Orthorhombic Mn2FeCoP2 from first principles

The starting structure is Materials Project mp-1221920.

Method
VASP relaxed the atoms and the lattice in PBE, with PBE PAW potentials (P, Mn_pv, Fe_pv, Co), a 520 eV cutoff, Gaussian smearing of 0.1 eV and 8×4×5 k-points along the computed cell's own vectors. The spins are collinear and spin–orbit coupling is left out, so no moment has an orbital part. An atom's moment is the part within a sphere round it, so the atoms' moments needn't add up to the cell's. In a test, such moments on V to Ni lay typically 0.2 to 0.4 μB from measured ordered moments. In a test, a search of spin orders like the one below ended with antiparallel spins for three in four known antiferromagnets, and with parallel ones for seven in eight ferromagnets.

Computing times, on virtual CPUs of a shared Intel Xeon server
Method | k-points | Work | Runs | Total CPU time
PBE (VASP) | 8×4×5 | 1 cell of 12 atoms, relaxed | 5 | 4 h
A total includes any relaxation, mostly from another method's geometry, and further runs for band edges, spin states, other properties or references, whose cells and meshes can differ.

The PBE formation energy is against the pure elements, each relaxed by the same method, and has no fitted corrections. In a test on known compounds, such values lay typically 0.05 eV per atom from measured enthalpies, and over 0.18 in one case of ten. It doesn't show whether the crystal is stable against other compounds.

Structure
The crystal is orthorhombic, Pmc21 (No. 26), with a = 3.496 Å, b = 6.662 Å, c = 5.807 Å. These and the sites are of the conventional cell, and the computed one has 12 atoms.

Element | Site | Position | Spin moment in PBE (μB)
P | 2b | 1/2, 0.1279, 0.7673 | −0.06
P | 2a | 0, 0.3766, 0.2315 | −0.07
Mn | 2b | 1/2, 0.5784, 0.0276 | 2.67
Mn | 2a | 0, 0.0794, 0.4707 | 2.65
Fe | 2a | 0, 0.6877, 0.3549 | 0.33
Co | 2b | 1/2, 0.1833, 0.1479 | 0.25

Results
Property | Method and value
Net spin moment of the 12-atom cell | PBE gives 11.46 μB
Formation energy | PBE gives −0.601 eV/atom
Volume | PBE gives 11.27 Å³ per atom

In PBE the state given has parallel spins, and no gap or one of under 0.1 eV. Its spins started with sizes of 4 μB on Mn, 3 μB on Fe and 2.5 μB on Co. The crystal was first relaxed from a start with parallel spins, and two other patterns of signs were then tried at that geometry. The first state is the one given. The nearest other had antiparallel spins that cancel, and lay 19 meV per atom of Mn above it. An order that wasn't tried may lie lower. The relaxation kept the symmetry of the atoms and their starting spins. Any distortions of under 0.02 Å were then averaged out.